Relaxed structures: HfGeO4

In HfGeO4, one Ge atom in 8 was replaced by Si, Ga or In. All runs used one cell of 48 atoms, in which the atoms and the lattice relaxed.

HfGeO4 (I41/amd), relaxed in B3LYP:
{"group": "I4_1/amd", "origin": 2, "cell": {"a": 6.723, "c": 6.299}, "sites": [["Ge", "4b", 0, 0.25, 0.375], ["Hf", "4a", 0, 0.25, 0.875], ["O", "16h", 0, 0.0629, 0.1819]]}

Si substituting for Ge in HfGeO4 (I41/amd), 1 in 8, relaxed in r2SCAN:
{"group": "I-42m", "cell": {"a": 9.419, "c": 12.445}, "sites": [["Ge", "2b", 0, 0, 0.5], ["Ge", "4d", 0, 0.5, 0.25], ["Ge", "8i", 0.2486, 0.2486, 0.6264], ["Hf", "4c", 0, 0.5, 0], ["Hf", "4e", 0, 0, 0.2465], ["Hf", "8i", 0.2489, 0.2489, 0.8774], ["O", "8i", 0.0913, 0.0913, 0.9124], ["O", "8i", 0.0939, 0.0939, 0.4024], ["O", "8i", 0.1555, 0.1555, 0.7251], ["O", "8i", 0.1563, 0.1563, 0.2215], ["O", "16j", 0.0922, 0.4042, 0.8471], ["O", "16j", 0.1538, 0.3417, 0.5293], ["Si", "2a", 0, 0, 0]]}

Si substituting for Ge in HfGeO4 (I41/amd), 1 in 8, relaxed in PBEsol:
{"group": "I-42m", "cell": {"a": 9.42, "c": 12.433}, "sites": [["Ge", "2b", 0, 0, 0.5], ["Ge", "4d", 0, 0.5, 0.25], ["Ge", "8i", 0.2485, 0.2485, 0.6263], ["Hf", "4c", 0, 0.5, 0], ["Hf", "4e", 0, 0, 0.2464], ["Hf", "8i", 0.249, 0.249, 0.8773], ["O", "8i", 0.0912, 0.0912, 0.9113], ["O", "8i", 0.0937, 0.0937, 0.401], ["O", "8i", 0.1556, 0.1556, 0.7263], ["O", "8i", 0.1566, 0.1566, 0.2228], ["O", "16j", 0.0919, 0.4042, 0.8483], ["O", "16j", 0.1538, 0.3414, 0.5281], ["Si", "2a", 0, 0, 0]]}

Si substituting for Ge in HfGeO4 (I41/amd), 1 in 8, relaxed in r2SCAN+D3(BJ)-ATM:
{"group": "I-42m", "cell": {"a": 9.403, "c": 12.432}, "sites": [["Ge", "2b", 0, 0, 0.5], ["Ge", "4d", 0, 0.5, 0.25], ["Ge", "8i", 0.2486, 0.2486, 0.6264], ["Hf", "4c", 0, 0.5, 0], ["Hf", "4e", 0, 0, 0.2465], ["Hf", "8i", 0.2489, 0.2489, 0.8774], ["O", "8i", 0.0913, 0.0913, 0.9124], ["O", "8i", 0.094, 0.094, 0.4024], ["O", "8i", 0.1555, 0.1555, 0.7251], ["O", "8i", 0.1563, 0.1563, 0.2215], ["O", "16j", 0.0922, 0.4041, 0.847], ["O", "16j", 0.1537, 0.3418, 0.5293], ["Si", "2a", 0, 0, 0]]}

Si substituting for Ge in HfGeO4 (I41/amd), 1 in 8, relaxed in HSE06:
{"group": "I-42m", "cell": {"a": 9.429, "c": 12.422}, "sites": [["Ge", "2b", 0, 0, 0.5], ["Ge", "4d", 0, 0.5, 0.25], ["Ge", "8i", 0.2487, 0.2487, 0.6264], ["Hf", "4c", 0, 0.5, 0], ["Hf", "4e", 0, 0, 0.2465], ["Hf", "8i", 0.249, 0.249, 0.8774], ["O", "8i", 0.091, 0.091, 0.9122], ["O", "8i", 0.0936, 0.0936, 0.4024], ["O", "8i", 0.1558, 0.1558, 0.7251], ["O", "8i", 0.1566, 0.1566, 0.2217], ["O", "16j", 0.092, 0.4045, 0.8471], ["O", "16j", 0.1541, 0.3415, 0.5293], ["Si", "2a", 0, 0, 0]]}

Si substituting for Ge in HfGeO4 (I41/amd), 1 in 8, relaxed in B3LYP:
{"group": "I-42m", "cell": {"a": 9.492, "c": 12.524}, "sites": [["Ge", "2b", 0, 0, 0.5], ["Ge", "4d", 0, 0.5, 0.25], ["Ge", "8i", 0.2487, 0.2487, 0.6264], ["Hf", "4c", 0, 0.5, 0], ["Hf", "4e", 0, 0, 0.2466], ["Hf", "8i", 0.2489, 0.2489, 0.8775], ["O", "8i", 0.0908, 0.0908, 0.9127], ["O", "8i", 0.0937, 0.0937, 0.4027], ["O", "8i", 0.1558, 0.1558, 0.7249], ["O", "8i", 0.1565, 0.1565, 0.2214], ["O", "16j", 0.0921, 0.4046, 0.8469], ["O", "16j", 0.1543, 0.3416, 0.5295], ["Si", "2a", 0, 0, 0]]}

Ga substituting for Ge in HfGeO4 (I41/amd), 1 in 8, spin-polarized, relaxed in r2SCAN:
{"group": "I-42m", "cell": {"a": 9.437, "c": 12.576}, "sites": [["Ga", "2a", 0, 0, 0], ["Ge", "2b", 0, 0, 0.5], ["Ge", "4d", 0, 0.5, 0.25], ["Ge", "8i", 0.2489, 0.2489, 0.1232], ["Hf", "4c", 0, 0.5, 0], ["Hf", "4e", 0, 0, 0.2504], ["Hf", "8i", 0.2493, 0.2493, 0.8727], ["O", "8i", 0.0942, 0.0942, 0.4038], ["O", "8i", 0.0954, 0.0954, 0.8972], ["O", "8i", 0.1561, 0.1561, 0.2212], ["O", "8i", 0.1568, 0.1568, 0.7184], ["O", "16j", 0.0926, 0.4054, 0.3464], ["O", "16j", 0.1542, 0.3424, 0.0272]]}

Ga substituting for Ge in HfGeO4 (I41/amd), 1 in 8, spin-polarized, relaxed in PBEsol:
{"group": "I-42m", "cell": {"a": 9.436, "c": 12.563}, "sites": [["Ga", "2a", 0, 0, 0], ["Ge", "2b", 0, 0, 0.5], ["Ge", "4d", 0, 0.5, 0.25], ["Ge", "8i", 0.2488, 0.2488, 0.1232], ["Hf", "4c", 0, 0.5, 0], ["Hf", "4e", 0, 0, 0.2501], ["Hf", "8i", 0.2488, 0.2488, 0.8728], ["O", "8i", 0.0941, 0.0941, 0.4026], ["O", "8i", 0.0951, 0.0951, 0.8962], ["O", "8i", 0.1564, 0.1564, 0.2225], ["O", "8i", 0.157, 0.157, 0.7196], ["O", "16j", 0.0923, 0.4055, 0.3477], ["O", "16j", 0.1544, 0.3422, 0.0259]]}

Ga substituting for Ge in HfGeO4 (I41/amd), 1 in 8, spin-polarized, relaxed in r2SCAN+D3(BJ)-ATM:
{"group": "I-42m", "cell": {"a": 9.421, "c": 12.563}, "sites": [["Ga", "2a", 0, 0, 0], ["Ge", "2b", 0, 0, 0.5], ["Ge", "4d", 0, 0.5, 0.25], ["Ge", "8i", 0.2489, 0.2489, 0.1232], ["Hf", "4c", 0, 0.5, 0], ["Hf", "4e", 0, 0, 0.2504], ["Hf", "8i", 0.2493, 0.2493, 0.8727], ["O", "8i", 0.0943, 0.0943, 0.4038], ["O", "8i", 0.0955, 0.0955, 0.8972], ["O", "8i", 0.1561, 0.1561, 0.2212], ["O", "8i", 0.1567, 0.1567, 0.7184], ["O", "16j", 0.0926, 0.4053, 0.3464], ["O", "16j", 0.1542, 0.3424, 0.0272]]}

Ga substituting for Ge in HfGeO4 (I41/amd), 1 in 8, spin-polarized, relaxed in HSE06:
{"group": "I-42m", "cell": {"a": 9.452, "c": 12.547}, "sites": [["Ga", "2a", 0, 0, 0], ["Ge", "2b", 0, 0, 0.5], ["Ge", "4d", 0, 0.5, 0.25], ["Ge", "8i", 0.249, 0.249, 0.1231], ["Hf", "4c", 0, 0.5, 0], ["Hf", "4e", 0, 0, 0.2512], ["Hf", "8i", 0.2496, 0.2496, 0.3726], ["O", "8i", 0.0936, 0.0936, 0.4036], ["O", "8i", 0.0949, 0.0949, 0.897], ["O", "8i", 0.1561, 0.1561, 0.2211], ["O", "8i", 0.1572, 0.1572, 0.7187], ["O", "16j", 0.0929, 0.4059, 0.3464], ["O", "16j", 0.1549, 0.3423, 0.027]]}

Ga substituting for Ge in HfGeO4 (I41/amd), 1 in 8, spin-polarized, relaxed in B3LYP:
{"group": "I-42m", "cell": {"a": 9.516, "c": 12.65}, "sites": [["Ga", "2a", 0, 0, 0], ["Ge", "2b", 0, 0, 0.5], ["Ge", "4d", 0, 0.5, 0.25], ["Ge", "8i", 0.2491, 0.2491, 0.1231], ["Hf", "4c", 0, 0.5, 0], ["Hf", "4e", 0, 0, 0.2511], ["Hf", "8i", 0.2496, 0.2496, 0.3726], ["O", "8i", 0.0936, 0.0936, 0.4038], ["O", "8i", 0.095, 0.095, 0.8974], ["O", "8i", 0.1561, 0.1561, 0.2208], ["O", "8i", 0.1572, 0.1572, 0.7185], ["O", "16j", 0.0929, 0.406, 0.3461], ["O", "16j", 0.155, 0.3424, 0.0272]]}

In substituting for Ge in HfGeO4 (I41/amd), 1 in 8, spin-polarized, relaxed in r2SCAN:
{"group": "I-42m", "cell": {"a": 9.448, "c": 12.719}, "sites": [["Ge", "2b", 0, 0, 0.5], ["Ge", "4d", 0, 0.5, 0.25], ["Ge", "8i", 0.2465, 0.2465, 0.1209], ["Hf", "4c", 0, 0.5, 0], ["Hf", "4e", 0, 0, 0.256], ["Hf", "8i", 0.2495, 0.2495, 0.3696], ["In", "2a", 0, 0, 0], ["O", "8i", 0.0945, 0.0945, 0.4055], ["O", "8i", 0.0986, 0.0986, 0.8836], ["O", "8i", 0.1564, 0.1564, 0.2217], ["O", "8i", 0.1566, 0.1566, 0.711], ["O", "16j", 0.09, 0.4032, 0.3459], ["O", "16j", 0.1503, 0.3382, 0.0256]]}

In substituting for Ge in HfGeO4 (I41/amd), 1 in 8, spin-polarized, relaxed in PBEsol:
{"group": "I-42m", "cell": {"a": 9.449, "c": 12.698}, "sites": [["Ge", "2b", 0, 0, 0.5], ["Ge", "4d", 0, 0.5, 0.25], ["Ge", "8i", 0.2463, 0.2463, 0.1209], ["Hf", "4c", 0, 0.5, 0], ["Hf", "4e", 0, 0, 0.2561], ["Hf", "8i", 0.2499, 0.2499, 0.3696], ["In", "2a", 0, 0, 0], ["O", "8i", 0.0944, 0.0944, 0.4042], ["O", "8i", 0.0982, 0.0982, 0.8829], ["O", "8i", 0.1563, 0.1563, 0.2228], ["O", "8i", 0.1573, 0.1573, 0.7128], ["O", "16j", 0.0896, 0.4033, 0.3473], ["O", "16j", 0.1506, 0.338, 0.0242]]}

In substituting for Ge in HfGeO4 (I41/amd), 1 in 8, spin-polarized, relaxed in r2SCAN+D3(BJ)-ATM:
{"group": "I-42m", "cell": {"a": 9.432, "c": 12.704}, "sites": [["Ge", "2b", 0, 0, 0.5], ["Ge", "4d", 0, 0.5, 0.25], ["Ge", "8i", 0.2464, 0.2464, 0.1209], ["Hf", "4c", 0, 0.5, 0], ["Hf", "4e", 0, 0, 0.2561], ["Hf", "8i", 0.2495, 0.2495, 0.3697], ["In", "2a", 0, 0, 0], ["O", "8i", 0.0946, 0.0946, 0.4056], ["O", "8i", 0.0986, 0.0986, 0.8835], ["O", "8i", 0.1563, 0.1563, 0.2218], ["O", "8i", 0.1565, 0.1565, 0.7109], ["O", "16j", 0.0899, 0.4031, 0.3459], ["O", "16j", 0.1502, 0.3381, 0.0255]]}
